Relaxed structures from a DFT study of Sn on Si's site in Si3N4 (P31c)

They can include metastable forms and reference structures, such as a clean host or a free molecule. Learned potentials proposed many of the starting structures, and made any amorphous part.

A periodic cell (N48Si35Sn), relaxed in r2SCAN:
84
Lattice="3.8763 -6.7139 5.6197 -7.7525 0 5.6197 -3.8763 -6.7139 -5.6197" pbc="T T T"
N -3.857 -6.747 -3.968
N -2.67 -8.886 -2.583
N -6.337 -6.691 -2.576
N -2.582 -4.604 -2.577
N -5.054 -9.336 -1.303
N -8.788 -6.385 -1.262
N -1.026 -6.382 -1.266
N -1.151 -2.624 -1.27
Si -3.612 -8.382 -1.194
N -3.894 -6.675 -1.191
N -5.624 -4.389 -1.203
Si -5.524 -6.116 -1.149
Si -2.556 -5.58 -1.147
Sn -1.335 -10.056 -0.056
Si -6.179 -9.594 -0.004
Si -7.976 -7.255 0.006
Si -0.183 -7.195 0.006
Si -5.23 -3.251 0.027
Si -2.307 -2.883 0.003
N -2.787 -8.726 0.239
N -6.336 -6.734 0.234
N -2.675 -4.567 0.232
N -5.582 -9.022 1.539
N -8.778 -7.022 1.544
N -1.045 -7.027 1.518
N -5.027 -4.065 1.546
N -1.692 -2.307 1.532
Si 0.344 -11.767 1.699
N -1.133 -10.915 1.731
Si -10.296 -7.862 1.651
Si -2.593 -7.802 1.654
Si -5.519 -7.288 1.659
N -3.903 -6.682 1.677
Si -3.574 -4.995 1.656
Si -1.629 -0.572 1.653
N -0.042 -4.509 2.425
N -3.877 -11.182 2.493
N -7.736 -4.477 2.488
Si 1.523 -3.861 2.705
Si -4.098 -12.866 2.821
Si -5.228 -10.152 2.807
Si -7.972 -6.158 2.821
Si -0.235 -6.196 2.803
Si -6.174 -3.816 2.805
Si -1.366 -3.453 2.792
Si -9.075 -3.437 2.813
Si -2.321 -10.533 2.884
N -6.517 -11.302 3.036
N -2.653 -8.832 3.036
N 1.362 -6.838 3.013
N -6.334 -6.693 3.049
N -2.644 -4.595 3.04
N -6.54 -2.135 3.034
N 2.155 -4.591 4.115
N -4.981 -9.362 4.343
N -1.027 -6.398 4.348
N -5.546 -4.389 4.32
Si 2.227 -6.265 4.39
Si -6.458 -12.306 4.453
Si -3.543 -8.403 4.46
N -3.87 -6.707 4.472
Si -5.494 -6.116 4.456
Si -2.558 -5.581 4.463
Si -7.424 -1.721 4.465
N -7.59 -8.812 5.213
N -0.001 -8.944 5.307
N -3.868 -2.22 5.286
Si -6.124 -9.596 5.614
Si -0.226 -7.259 5.629
Si -5.204 -3.265 5.585
N -6.613 -11.27 5.834
N 1.426 -6.741 5.838
N -2.661 -4.566 5.846
N -6.492 -2.13 5.844
N -2.619 -8.797 5.854
N -6.309 -6.641 5.872
N -5.506 -9.039 7.137
N -5.035 -4.086 7.101
Si -5.499 -7.304 7.248
N -1.026 -7.006 7.164
Si -2.558 -7.818 7.28
N -3.878 -6.7 7.289
Si -3.57 -4.998 7.265
N -3.872 -6.747 10.08

A periodic cell (N48Si35Sn, charge +2), relaxed in r2SCAN:
84
Lattice="3.8763 -6.7139 5.6197 -7.7525 0 5.6197 -3.8763 -6.7139 -5.6197" pbc="T T T"
N -3.845 -6.762 -3.977
Si -3.533 -5.101 -3.832
N -2.673 -8.895 -2.646
N -6.321 -6.701 -2.577
N -2.616 -4.549 -2.552
Si -3.534 -8.37 -1.252
N -8.775 -6.381 -1.253
N -0.963 -6.076 -1.256
N -4.966 -9.347 -1.241
N -3.863 -6.671 -1.2
Si -5.51 -6.128 -1.15
N -5.622 -4.396 -1.203
N -1.145 -2.631 -1.218
Si -2.572 -5.513 -1.125
N -0.943 -8.471 -0.493
Sn -1.042 -10.354 -0.09
Si -6.153 -9.603 0.006
Si -7.96 -7.275 0.008
Si -0.318 -6.977 0.042
Si -5.221 -3.268 0.034
N -2.404 -8.596 0.09
Si -2.317 -2.875 0.053
N -6.322 -6.748 0.226
N -2.705 -4.548 0.264
N -5.528 -9.03 1.541
N -8.783 -7.001 1.537
Si -10.281 -7.87 1.619
Si -5.506 -7.292 1.646
N -1.078 -6.883 1.575
N -5.035 -4.081 1.555
N -1.692 -2.311 1.57
Si -2.533 -7.765 1.662
N -3.887 -6.704 1.658
Si -3.575 -4.994 1.683
Si -1.622 -0.587 1.655
N -1.117 -10.96 1.767
N -7.755 -4.444 2.383
N -3.874 -11.206 2.495
N -0.036 -4.502 2.451
Si 1.525 -3.864 2.681
Si -4.08 -12.895 2.82
Si -5.229 -10.194 2.772
Si -7.968 -6.121 2.793
Si -6.183 -3.817 2.79
Si -1.349 -3.445 2.829
Si -2.322 -10.551 2.885
Si -0.242 -6.162 2.863
Si -9.068 -3.445 2.906
N -6.543 -11.307 3.034
N -2.647 -8.842 2.994
N 1.333 -6.887 2.991
N -6.352 -6.708 3.021
N -6.559 -2.141 3.024
N -2.65 -4.573 3.07
N 2.142 -4.664 4.063
N -4.957 -9.387 4.339
N -5.601 -4.419 4.32
Si -6.458 -12.37 4.394
Si -3.491 -8.368 4.427
N -1.037 -6.397 4.385
Si 2.209 -6.335 4.361
Si -5.527 -6.15 4.431
N -3.887 -6.703 4.457
Si -2.563 -5.573 4.476
Si -7.414 -1.74 4.469
N -0.006 -8.942 5.329
N -3.846 -2.24 5.29
Si -5.196 -3.283 5.566
Si -0.23 -7.262 5.651
N -6.626 -11.269 5.821
Si -5.571 -9.922 5.772
N -2.638 -8.818 5.841
N -6.37 -6.822 5.794
N 1.434 -6.761 5.834
N -6.461 -2.127 5.818
N -2.654 -4.574 5.862
N -5.055 -4.123 7.072
N -5.502 -9.073 7.184
Si -5.538 -7.322 7.22
N -1.039 -7.019 7.18
Si -3.592 -5.019 7.247
Si -2.573 -7.826 7.272
N -3.915 -6.721 7.263
N -3.877 -6.769 10.07

A periodic cell (N48Si35Sn, charge -2), relaxed in r2SCAN:
84
Lattice="3.8763 -6.7139 5.6197 -7.7525 0 5.6197 -3.8763 -6.7139 -5.6197" pbc="T T T"
N -3.854 -6.717 -3.997
N -2.678 -8.851 -2.609
N -6.332 -6.71 -2.581
N -2.647 -4.557 -2.621
N -1.586 -11.279 -1.444
N -5.047 -9.263 -1.318
N -1.027 -6.345 -1.287
N -1.137 -2.64 -1.294
Si -3.545 -8.333 -1.187
N -3.876 -6.641 -1.214
N -8.784 -6.418 -1.248
Si -5.502 -6.123 -1.158
Si -2.551 -5.542 -1.195
N -5.578 -4.391 -1.154
Si -6.152 -9.591 -0.009
Si -7.958 -7.266 0.013
Si -0.214 -7.31 -0.044
Si -2.283 -2.88 -0.007
Si -5.212 -3.249 0.061
Sn -2.923 -10.848 0.214
N -2.77 -8.711 0.226
N -6.309 -6.748 0.225
N -2.664 -4.559 0.217
N -8.756 -7.034 1.542
N -1.033 -6.998 1.503
N -1.656 -2.316 1.522
Si 0.242 -11.686 1.614
N -5.563 -9.034 1.551
Si -10.3 -7.837 1.638
Si -2.542 -7.834 1.623
N -5.003 -4.066 1.572
Si -1.601 -0.577 1.641
N -1.274 -10.956 1.686
Si -5.481 -7.287 1.658
N -3.869 -6.681 1.688
Si -3.539 -5 1.652
N -7.741 -4.469 2.474
N 0.033 -4.488 2.509
N -3.857 -11.166 2.678
Si -7.965 -6.157 2.816
Si -0.205 -6.195 2.778
Si -6.174 -3.823 2.811
Si 1.634 -3.83 2.814
Si -9.108 -3.431 2.759
Si -1.307 -3.436 2.804
Si -4.093 -12.871 2.86
Si -5.232 -10.135 2.866
N -6.476 -11.336 3.02
Si -2.255 -10.507 2.954
N 1.385 -6.849 3.004
N -6.311 -6.659 3.025
N -2.6 -4.585 3.03
N -6.514 -2.134 3.02
N -2.639 -8.817 3.062
N -1.031 -6.443 4.318
Si 2.297 -6.23 4.334
N -5.549 -4.38 4.334
N -5.012 -9.321 4.366
Si -2.542 -5.591 4.442
Si -7.41 -1.733 4.445
Si -6.454 -12.295 4.475
Si -3.561 -8.401 4.471
N -3.871 -6.696 4.473
Si -5.505 -6.115 4.468
N -7.683 -8.851 5.133
N 0.012 -8.945 5.33
N -3.852 -2.229 5.293
Si -6.289 -9.569 5.576
Si -0.204 -7.254 5.611
Si -5.198 -3.263 5.607
N -6.55 -11.288 5.844
N 1.477 -6.795 5.79
N -2.653 -4.569 5.823
N -6.481 -2.121 5.83
N -2.607 -8.794 5.858
N -6.329 -6.626 5.864
N -5.536 -9.032 7.103
N -4.996 -4.06 7.125
Si -5.515 -7.31 7.214
N -1.005 -6.981 7.157
Si -2.548 -7.806 7.274
N -3.875 -6.698 7.269
Si -3.55 -4.996 7.261
N -3.833 -6.77 10.049

A periodic cell (N48Si35Sn, charge -1, atomic moments summing to 0.6 μB), relaxed in r2SCAN:
84
Lattice="3.8763 -6.7139 5.6197 -7.7525 0 5.6197 -3.8763 -6.7139 -5.6197" pbc="T T T"
N -3.855 -6.745 -3.977
N -2.671 -8.876 -2.589
N -6.34 -6.681 -2.588
N -2.557 -4.622 -2.578
N -5.043 -9.306 -1.294
N -8.778 -6.386 -1.263
N -1.032 -6.394 -1.257
N -1.146 -2.639 -1.275
Si -3.607 -8.334 -1.194
N -3.916 -6.629 -1.227
Si -5.535 -6.092 -1.157
N -5.654 -4.367 -1.161
Si -2.553 -5.577 -1.145
Sn -1.674 -10.22 -0.015
Si -6.169 -9.589 -0.002
Si -7.969 -7.251 0.002
Si -0.254 -7.29 0.018
Si -5.238 -3.227 0.042
Si -2.303 -2.882 0.001
N -2.77 -8.501 0.23
N -6.333 -6.723 0.23
N -2.675 -4.561 0.236
N -5.583 -9.012 1.544
N -8.773 -7.036 1.542
N -1.058 -6.98 1.549
N -1.68 -2.306 1.53
Si -10.297 -7.864 1.639
N -5.019 -4.031 1.557
Si -1.622 -0.561 1.641
Si 0.344 -11.757 1.702
Si -2.604 -7.735 1.69
Si -5.523 -7.274 1.66
N -3.929 -6.628 1.73
Si -3.574 -4.963 1.671
N -1.079 -10.87 1.833
N -3.863 -11.159 2.524
N -7.731 -4.486 2.485
N 0.001 -4.5 2.489
Si 1.584 -3.857 2.704
Si -4.1 -12.847 2.822
Si -5.229 -10.143 2.819
Si -7.987 -6.167 2.831
Si -0.224 -6.192 2.818
Si -6.178 -3.819 2.8
Si -9.076 -3.447 2.798
Si -1.334 -3.438 2.811
Si -2.305 -10.505 2.918
N -6.478 -11.332 3.017
N 1.345 -6.892 3.015
N -6.352 -6.702 3.049
N -2.628 -4.572 3.047
N -6.537 -2.138 3.026
N -2.692 -8.808 3.051
N 2.457 -4.662 3.914
Si 2.275 -6.278 4.332
N -5.556 -4.395 4.313
N -5.046 -9.337 4.358
N -1.032 -6.39 4.357
Si -6.461 -12.312 4.458
Si -3.588 -8.397 4.478
N -3.89 -6.694 4.491
Si -5.526 -6.128 4.463
Si -2.565 -5.574 4.468
Si -7.417 -1.743 4.46
N -7.755 -8.933 5.308
N 0.001 -8.93 5.321
N -3.856 -2.213 5.264
Si -6.233 -9.615 5.616
Si -0.213 -7.236 5.626
Si -5.192 -3.256 5.557
N -6.352 -6.714 5.849
N 1.449 -6.724 5.806
N -2.66 -4.561 5.847
N -6.485 -2.138 5.832
N -6.584 -11.312 5.851
N -2.635 -8.782 5.858
N -5.026 -4.067 7.05
N -5.525 -9.062 7.123
Si -5.528 -7.334 7.234
N -1.026 -6.99 7.161
Si -2.567 -7.803 7.281
N -3.905 -6.701 7.289
Si -3.587 -4.992 7.278
N -3.842 -6.789 10.079

A periodic cell (N48Si35Sn, charge +1, atomic moments summing to 0.7 μB), relaxed in r2SCAN:
84
Lattice="3.8763 -6.7139 5.6197 -7.7525 0 5.6197 -3.8763 -6.7139 -5.6197" pbc="T T T"
N -3.892 -6.677 -4.016
N -2.746 -8.706 -2.61
N -6.352 -6.684 -2.591
N -2.648 -4.532 -2.576
N -0.913 -10.232 -1.286
N -8.782 -6.396 -1.274
N -1.099 -6.423 -1.324
N -1.248 -2.328 -1.31
N -5.022 -9.276 -1.246
Si -3.585 -8.281 -1.15
N -3.922 -6.604 -1.183
Si -5.548 -6.103 -1.153
Si -2.579 -5.545 -1.181
N -5.648 -4.382 -1.153
Si -0.407 -7.445 -0.106
Si -6.183 -9.584 0.002
Si -7.969 -7.258 -0.006
Sn -2.448 -10.761 0.142
Si -5.256 -3.273 0.081
Si -2.323 -2.883 0.079
N -2.698 -8.646 0.237
N -6.334 -6.742 0.217
N -2.613 -4.561 0.23
N -5.57 -9.016 1.538
N -8.791 -6.982 1.503
N -1.004 -7.019 1.522
Si 0.286 -11.686 1.647
Si -10.327 -7.771 1.618
Si -5.501 -7.271 1.637
N -5.003 -4.086 1.591
N -1.622 -2.329 1.562
N -1.17 -10.844 1.738
Si -2.56 -7.791 1.683
N -3.881 -6.663 1.7
Si -3.518 -4.993 1.668
Si -1.611 -0.589 1.689
N -3.828 -11.154 2.466
N -7.779 -4.424 2.588
N 0.217 -4.427 2.721
Si -4.114 -12.855 2.82
Si -5.221 -10.146 2.794
Si -8.008 -6.144 2.802
Si -0.176 -6.14 2.812
Si -6.16 -3.856 2.849
Si -9.149 -3.395 2.758
Si 1.817 -3.568 2.924
Si -1.22 -3.428 2.869
N -6.439 -11.374 2.99
Si -2.266 -10.48 2.954
N 1.426 -6.789 2.962
N -6.356 -6.644 2.983
N -2.508 -4.613 3.012
N -6.482 -2.155 3.021
N -2.662 -8.807 3.076
N -5.029 -9.361 4.332
N -1.019 -6.433 4.337
Si 2.279 -7.136 4.351
Si -5.552 -6.173 4.433
Si -2.55 -5.598 4.446
N -5.577 -4.428 4.395
Si -6.456 -12.298 4.455
Si -3.583 -8.405 4.476
N -3.9 -6.703 4.473
Si -7.262 -1.729 4.456
N -7.863 -9.125 4.881
N -3.877 -2.233 5.299
N -0.016 -8.969 5.359
Si -6.259 -9.657 5.525
Si -0.276 -7.287 5.634
N -6.435 -6.926 5.714
Si -5.187 -3.297 5.652
N 1.431 -6.826 5.807
N -2.66 -4.574 5.823
N -6.536 -11.324 5.851
N -2.642 -8.813 5.867
N -6.482 -2.155 5.873
N -5.652 -9.055 7.074
Si -5.554 -7.333 7.133
N -1.05 -6.981 7.154
N -3.919 -6.73 7.24
N -4.973 -4.065 7.191
Si -2.574 -7.822 7.269
Si -3.541 -5.03 7.256
N -3.82 -6.793 10.046

A periodic cell (N48Si35Sn), relaxed in r2SCAN:
84
Lattice="3.8763 -6.7139 5.6197 -7.7525 0 5.6197 -3.8763 -6.7139 -5.6197" pbc="T T T"
N -3.89 -6.727 -3.969
N -2.652 -8.851 -2.623
N -6.332 -6.694 -2.594
N -2.64 -4.617 -2.589
N -1.621 -11.142 -1.313
N -5.088 -9.307 -1.317
N -8.804 -6.424 -1.292
N -1.042 -6.404 -1.271
N -1.177 -2.621 -1.278
Si -3.579 -8.457 -1.227
Si -2.578 -5.6 -1.155
N -5.545 -4.458 -1.236
N -3.873 -6.754 -1.142
Si -5.51 -6.179 -1.145
Si -1.34 -10.035 -0.022
Si -6.188 -9.604 -0.013
Si -8.019 -7.281 -0.014
Si -0.154 -7.245 -0.037
Si -5.254 -3.257 -0.009
Si -2.331 -2.889 -0.015
N -2.697 -9.02 0.093
N -6.394 -6.752 0.205
N -2.704 -4.571 0.217
N -1.166 -10.823 1.544
N -5.554 -9.021 1.529
N -8.81 -7.008 1.519
N -0.845 -6.908 1.487
N -5.054 -3.992 1.55
N -1.711 -2.32 1.517
Si 0.304 -11.742 1.647
Si -10.325 -7.843 1.625
Si -5.617 -7.279 1.644
Si -3.626 -4.928 1.649
Si -1.643 -0.586 1.637
Sn -2.587 -7.819 1.676
N -4.094 -6.548 1.651
N -3.887 -11.208 2.511
N -7.768 -4.47 2.5
N 0.021 -4.44 2.53
Si -4.106 -12.892 2.809
Si -5.234 -10.162 2.817
Si -8.018 -6.153 2.81
Si -0.156 -6.122 2.818
Si -6.204 -3.803 2.813
Si 1.603 -3.819 2.805
Si -9.123 -3.444 2.814
Si -1.363 -3.442 2.794
Si -2.298 -10.617 2.859
N -6.516 -11.316 3.022
N 1.46 -6.687 3.027
N -2.632 -4.607 3.012
N -6.402 -6.722 3.05
N -6.556 -2.128 3.057
N -2.615 -8.983 3.24
N -1.011 -6.399 4.324
N -5.562 -4.412 4.321
Si -6.447 -12.308 4.447
N -5.068 -9.344 4.356
N -3.856 -6.74 4.424
Si -5.488 -6.146 4.414
Si 2.268 -6.146 4.449
Si -2.55 -5.598 4.437
Si -3.592 -8.456 4.53
Si -7.454 -1.711 4.465
N -7.766 -8.951 5.317
N -0.021 -8.944 5.28
N -3.895 -2.252 5.311
Si -6.204 -9.612 5.632
Si -0.221 -7.261 5.608
Si -5.238 -3.293 5.61
N -6.56 -11.301 5.839
N -6.264 -6.756 5.804
N 1.421 -6.733 5.829
N -2.66 -4.585 5.824
N -6.518 -2.135 5.835
N -2.669 -8.847 5.901
N -1.023 -7.033 7.147
N -5.031 -4.108 7.136
N -5.58 -9.034 7.158
Si -3.557 -5.019 7.25
Si -2.554 -7.841 7.292
Si -5.492 -7.298 7.257
N -3.863 -6.718 7.265
N -3.869 -6.729 10.091

A periodic cell (N48Si35Sn, charge +2), relaxed in r2SCAN:
84
Lattice="3.8763 -6.7139 5.6197 -7.7525 0 5.6197 -3.8763 -6.7139 -5.6197" pbc="T T T"
N -3.866 -6.709 -3.952
N -6.274 -6.439 -2.675
N -2.649 -8.852 -2.617
N -2.625 -4.604 -2.558
N -1.569 -11.198 -1.429
N -5.071 -9.264 -1.3
N -8.775 -6.412 -1.279
N -1.024 -6.412 -1.286
N -5.527 -4.441 -1.293
N -1.15 -2.641 -1.259
Si -3.539 -8.461 -1.168
N -3.839 -6.749 -1.064
Si -5.444 -6.172 -1.054
Si -2.536 -5.608 -1.121
Si -1.293 -10.084 -0.214
Si -0.16 -7.242 -0.053
Si -6.179 -9.582 -0.002
Si -7.984 -7.272 0.002
Si -5.241 -3.264 -0.046
Si -2.307 -2.919 0.009
N -2.626 -9.097 0.088
N -6.338 -6.744 0.25
N -2.661 -4.611 0.266
N -1.129 -10.811 1.502
N -8.786 -7.007 1.521
N -0.86 -6.939 1.491
N -5.048 -4.135 1.483
N -1.728 -2.29 1.546
Si 0.418 -11.753 1.648
N -5.633 -9.027 1.55
Si -10.298 -7.844 1.628
Si -1.604 -0.581 1.582
Si -5.587 -7.33 1.71
Si -3.546 -5.049 1.708
Sn -1.886 -8.575 1.886
N -3.942 -6.807 1.937
N -3.91 -11.162 2.467
N -7.772 -4.476 2.456
N 0.006 -4.438 2.504
Si -2.261 -11.32 2.729
Si 1.595 -3.819 2.736
Si -4.224 -12.867 2.789
Si -5.252 -10.116 2.815
N -3.398 -7.788 2.841
Si -7.995 -6.15 2.803
Si -0.172 -6.113 2.82
Si -6.204 -3.82 2.757
Si -9.095 -3.435 2.823
Si -1.356 -3.415 2.823
N -6.477 -11.333 3.027
N 1.426 -6.731 3.032
N -6.567 -2.138 2.96
N -6.372 -6.682 3.078
N -2.627 -4.576 3.06
N -5.048 -9.309 4.349
N -1.029 -6.411 4.321
N -5.63 -4.324 4.308
Si -6.44 -12.322 4.446
Si 2.286 -6.189 4.403
Si -7.423 -1.726 4.428
Si -3.759 -8.175 4.498
Si -5.564 -6.017 4.486
Si -2.541 -5.542 4.491
N -3.962 -6.493 4.713
N -7.734 -8.966 5.316
N 0.004 -8.961 5.268
N -3.869 -2.224 5.27
Si -6.156 -9.612 5.637
Si -0.208 -7.265 5.585
Si -5.221 -3.244 5.582
N -2.634 -8.761 5.693
N -6.522 -11.3 5.83
N -6.311 -6.723 5.834
N 1.432 -6.704 5.816
N -6.496 -2.1 5.819
N -2.582 -4.546 5.874
N -1.023 -7.045 7.122
N -5.016 -4.088 7.091
N -5.569 -9.026 7.16
Si -2.58 -7.829 7.212
Si -3.546 -5.001 7.246
Si -5.503 -7.284 7.259
N -3.872 -6.703 7.314
N -3.85 -6.747 10.094

A periodic cell (N48Si35Sn, charge +2, atomic moments summing to 1.4 μB), relaxed in r2SCAN:
84
Lattice="3.8763 -6.7139 5.6197 -7.7525 0 5.6197 -3.8763 -6.7139 -5.6197" pbc="T T T"
N -3.848 -6.75 -3.954
N -6.269 -6.438 -2.679
N -2.624 -8.851 -2.569
N -2.626 -4.619 -2.573
N -1.585 -11.179 -1.394
N -5.05 -9.276 -1.282
N -8.776 -6.428 -1.3
N -1.034 -6.419 -1.279
N -5.515 -4.455 -1.286
N -1.151 -2.638 -1.265
Si -3.512 -8.466 -1.101
Si -5.45 -6.179 -1.068
Si -2.547 -5.609 -1.124
N -3.844 -6.755 -1.048
Si -1.315 -10.089 -0.135
Si -5.237 -3.265 -0.062
Si -6.181 -9.576 -0.007
Si -7.998 -7.275 -0.008
Si -0.185 -7.258 -0.038
Si -2.307 -2.906 0.004
N -2.609 -9.053 0.204
N -6.359 -6.74 0.237
N -2.665 -4.593 0.252
N -1.112 -10.961 1.434
N -5.636 -9.017 1.545
N -8.784 -7.025 1.523
N -0.882 -6.898 1.492
N -5.05 -4.096 1.483
Si 0.428 -11.799 1.624
N -1.738 -2.289 1.55
Si -1.598 -0.577 1.587
Si -10.292 -7.871 1.651
Si -5.632 -7.314 1.697
Si -3.557 -5.003 1.685
N -4.013 -6.719 1.904
Sn -1.798 -8.556 2.079
N -3.905 -11.162 2.464
N -7.77 -4.481 2.465
N 0.017 -4.415 2.504
Si -2.234 -11.261 2.718
Si -4.197 -12.87 2.78
Si -5.26 -10.132 2.794
N -3.491 -7.683 2.777
Si -8.012 -6.154 2.811
Si -0.157 -6.086 2.799
Si -6.206 -3.813 2.756
Si 1.608 -3.81 2.766
Si -9.101 -3.444 2.82
Si -1.348 -3.405 2.826
N -6.486 -11.335 3.017
N 1.438 -6.71 3.021
N -6.569 -2.132 2.957
N -6.391 -6.699 3.088
N -2.627 -4.575 3.053
N -5.065 -9.325 4.33
N -1.016 -6.408 4.306
N -5.614 -4.337 4.303
Si -6.429 -12.325 4.434
Si 2.288 -6.173 4.408
Si -7.426 -1.722 4.428
Si -3.78 -8.225 4.486
Si -5.584 -6.028 4.476
Si -2.51 -5.532 4.485
N -3.931 -6.531 4.687
N -7.74 -8.981 5.348
N 0.002 -8.956 5.255
N -3.874 -2.229 5.263
Si -6.164 -9.63 5.641
Si -0.196 -7.264 5.576
Si -5.223 -3.25 5.584
N -2.638 -8.768 5.677
N -6.476 -11.323 5.828
N -6.313 -6.733 5.828
N 1.442 -6.721 5.807
N -6.5 -2.112 5.823
N -2.595 -4.544 5.867
N -1.017 -7.042 7.109
N -5.017 -4.084 7.1
N -5.559 -9.03 7.156
Si -2.569 -7.832 7.199
Si -3.551 -4.996 7.243
Si -5.507 -7.291 7.253
N -3.871 -6.702 7.257
N -3.849 -6.74 10.07

A periodic cell (N48Si35Sn, charge -2), relaxed in r2SCAN:
84
Lattice="3.8763 -6.7139 5.6197 -7.7525 0 5.6197 -3.8763 -6.7139 -5.6197" pbc="T T T"
N -3.881 -6.727 -3.988
N -2.669 -8.891 -2.654
N -6.338 -6.742 -2.596
N -2.617 -4.637 -2.6
N -1.61 -11.145 -1.338
N -5.09 -9.328 -1.331
N -8.81 -6.405 -1.301
N -1.047 -6.414 -1.263
N -1.18 -2.603 -1.288
Si -3.554 -8.5 -1.229
N -3.844 -6.818 -1.2
N -5.403 -4.619 -1.199
Si -5.479 -6.283 -1.135
Si -2.592 -5.618 -1.146
Si -1.334 -10.035 -0.022
Si -6.227 -9.591 -0.045
Si -8.053 -7.296 -0.032
Si -0.234 -7.275 0.021
Si -2.331 -2.876 -0.014
N -2.654 -9.013 0.06
N -6.44 -6.803 0.177
N -2.667 -4.552 0.198
N -1.139 -10.838 1.539
N -5.654 -9.013 1.494
N -8.818 -7.019 1.52
N -0.976 -7.014 1.538
N -4.165 -6.463 1.476
N -5.061 -3.886 1.486
N -1.66 -2.317 1.501
Si 0.327 -11.744 1.632
Si -10.332 -7.856 1.625
Si -5.627 -7.255 1.618
Si -3.678 -4.889 1.583
Si -1.637 -0.585 1.63
Sn -2.832 -8.008 1.863
N -7.765 -4.465 2.494
N 0 -4.484 2.503
N -3.803 -11.151 2.562
Si -4.079 -12.848 2.818
Si -5.161 -10.084 2.791
Si -8.021 -6.154 2.821
Si -0.221 -6.179 2.799
Si 1.581 -3.852 2.783
Si -6.186 -3.77 2.757
Si -1.37 -3.459 2.772
Si -9.119 -3.442 2.811
N -6.463 -11.28 2.993
Si -2.169 -10.645 2.96
N -6.414 -6.739 3.045
N 1.428 -6.698 3.028
N -2.666 -4.592 2.98
N -6.544 -2.101 3.086
N -2.088 -9.16 3.807
N -1.024 -6.361 4.349
N -5.591 -4.419 4.296
Si -6.443 -12.279 4.419
N -5.029 -9.324 4.354
N -3.872 -6.718 4.428
Si -5.515 -6.159 4.412
Si 2.257 -6.142 4.438
Si -2.578 -5.577 4.409
Si -3.51 -8.452 4.49
Si -7.461 -1.696 4.464
N -3.939 -2.26 5.248
N -7.749 -8.965 5.307
N 0.019 -8.886 5.344
Si -1.452 -9.858 5.424
Si -6.177 -9.596 5.619
Si -0.223 -7.223 5.63
Si -5.266 -3.303 5.579
N -6.537 -11.293 5.825
N -6.316 -6.746 5.819
N 1.427 -6.69 5.84
N -2.688 -4.567 5.8
N -6.533 -2.134 5.831
N -2.765 -8.803 6.014
N -5.042 -4.103 7.115
N -5.593 -9.024 7.167
N -1.038 -6.955 7.161
Si -3.55 -4.986 7.246
Si -2.565 -7.796 7.328
Si -5.507 -7.285 7.254
N -3.886 -6.672 7.303
N -3.87 -6.709 10.085

A periodic cell (N48Si35Sn, charge -4), relaxed in r2SCAN:
84
Lattice="3.8763 -6.7139 5.6197 -7.7525 0 5.6197 -3.8763 -6.7139 -5.6197" pbc="T T T"
N -3.876 -6.71 -3.957
N -2.673 -8.839 -2.62
N -6.308 -6.687 -2.588
N -2.586 -4.624 -2.607
N -1.611 -11.114 -1.285
N -5.075 -9.291 -1.301
N -8.756 -6.44 -1.295
N -1.122 -2.648 -1.316
Si -3.569 -8.439 -1.178
N -1.067 -6.412 -1.24
N -5.532 -4.415 -1.247
N -3.874 -6.716 -1.098
Si -5.515 -6.149 -1.112
Si -2.555 -5.567 -1.121
Si -5.151 -3.143 -0.079
Si -2.3 -2.852 -0.061
Si -1.343 -9.965 0.017
Si -6.236 -9.646 -0.025
Si -7.974 -7.317 -0.007
Si -0.101 -7.261 -0.028
N -2.67 -8.944 0.128
N -6.354 -6.814 0.216
N -2.684 -4.494 0.188
N -1.137 -10.828 1.537
N -5.812 -9.181 1.542
N -8.84 -7.028 1.482
N -0.755 -7.038 1.504
N -4.784 -3.528 1.51
N -1.679 -2.283 1.491
Si 0.338 -11.726 1.645
Si -10.336 -7.851 1.611
Sn -2.985 -7.461 1.63
Si -1.625 -0.559 1.634
Si -3.646 -4.91 1.713
Si -5.556 -7.329 1.781
N -5.115 -5.624 2.387
N -7.696 -4.573 2.449
N -3.858 -11.204 2.489
N 0.041 -4.434 2.51
Si -0.125 -6.157 2.748
Si -6.007 -4.011 2.696
Si -4.076 -12.887 2.794
Si -2.279 -10.529 2.824
Si -5.256 -10.194 2.778
Si -8.019 -6.265 2.833
Si 1.615 -3.812 2.823
Si -9.008 -3.493 2.774
Si -1.338 -3.414 2.794
N -6.481 -11.403 3.021
N 1.531 -6.652 2.994
N -6.554 -2.209 2.996
N -2.566 -8.907 3.126
N -2.614 -4.497 3.068
N -6.638 -7.161 3.197
Si -5.457 -6.162 4.155
N -5.01 -9.406 4.329
N -0.956 -6.337 4.3
Si -3.542 -8.461 4.426
N -3.797 -6.768 4.36
Si 2.316 -6.126 4.428
Si -2.53 -5.606 4.386
N -5.645 -4.41 4.399
Si -7.404 -1.757 4.402
Si -6.405 -12.348 4.454
N 0.069 -8.843 5.093
N -7.724 -8.983 5.306
N -3.932 -2.281 5.251
Si -6.161 -9.617 5.602
Si -0.18 -7.21 5.561
Si -5.268 -3.319 5.617
N -6.179 -6.782 5.724
N -6.519 -11.321 5.83
N -2.617 -8.805 5.809
N 1.463 -6.686 5.822
N -2.673 -4.636 5.793
N -6.535 -2.143 5.835
N -5.516 -9.06 7.132
N -0.976 -7.036 7.12
Si -5.455 -7.3 7.188
N -3.817 -6.746 7.249
Si -3.535 -5.045 7.233
N -4.998 -4.091 7.17
Si -2.51 -7.898 7.262
N -3.832 -6.757 10.093
